Relaxed structures: BaSrZr2O6

The Ba and Sr atoms of BaSrZr2O6 were arranged in different patterns on the sites that they share. All patterns used one cell of 20 atoms with 4 of these sites, and the atoms and the lattice relaxed.

BaSrZr2O6 (Pmma), Pmma order with 67% unlike pairs, relaxed in r2SCAN (VASP):
{"group": "Pmma", "cell": {"a": 8.295, "b": 5.891, "c": 5.912}, "sites": [["Ba", "2f", 0.25, 0.5, 0.5032], ["O", "2e", 0.25, 0, 0.4361], ["O", "2f", 0.25, 0.5, 0.0512], ["O", "8l", 0.0304, 0.2466, 0.7532], ["Sr", "2e", 0.25, 0, 0.996], ["Zr", "2b", 0, 0.5, 0], ["Zr", "2c", 0, 0, 0.5]]}

BaSrZr2O6 (Pmma), Pmma order with 67% unlike pairs, relaxed in PBEsol (VASP):
{"group": "Pmma", "cell": {"a": 8.241, "b": 5.855, "c": 5.882}, "sites": [["Ba", "2f", 0.25, 0.5, 0.5041], ["O", "2e", 0.25, 0, 0.4299], ["O", "2f", 0.25, 0.5, 0.0571], ["O", "8l", 0.034, 0.2467, 0.753], ["Sr", "2e", 0.25, 0, 0.9939], ["Zr", "2b", 0, 0.5, 0], ["Zr", "2c", 0, 0, 0.5]]}

BaSrZr2O6 (Pmma), Pmma order with 33% unlike pairs, relaxed in r2SCAN (VASP):
{"group": "Pmma", "cell": {"a": 5.889, "b": 8.295, "c": 5.909}, "sites": [["Ba", "2f", 0.25, 0.5, 0.7553], ["O", "2e", 0.25, 0, 0.1811], ["O", "2f", 0.25, 0.5, 0.2975], ["O", "4g", 0, 0.2732, 0], ["O", "4h", 0, 0.2114, 0.5], ["Sr", "2e", 0.25, 0, 0.7478], ["Zr", "4k", 0.25, 0.2455, 0.2494]]}

BaSrZr2O6 (Pmma), Pmma order with 33% unlike pairs, relaxed in PBEsol (VASP):
{"group": "Pmma", "cell": {"a": 5.855, "b": 8.241, "c": 5.878}, "sites": [["Ba", "2f", 0.25, 0.5, 0.7561], ["O", "2e", 0.25, 0, 0.175], ["O", "2f", 0.25, 0.5, 0.3031], ["O", "4g", 0, 0.2772, 0], ["O", "4h", 0, 0.2082, 0.5], ["Sr", "2e", 0.25, 0, 0.7453], ["Zr", "4k", 0.25, 0.2457, 0.2493]]}
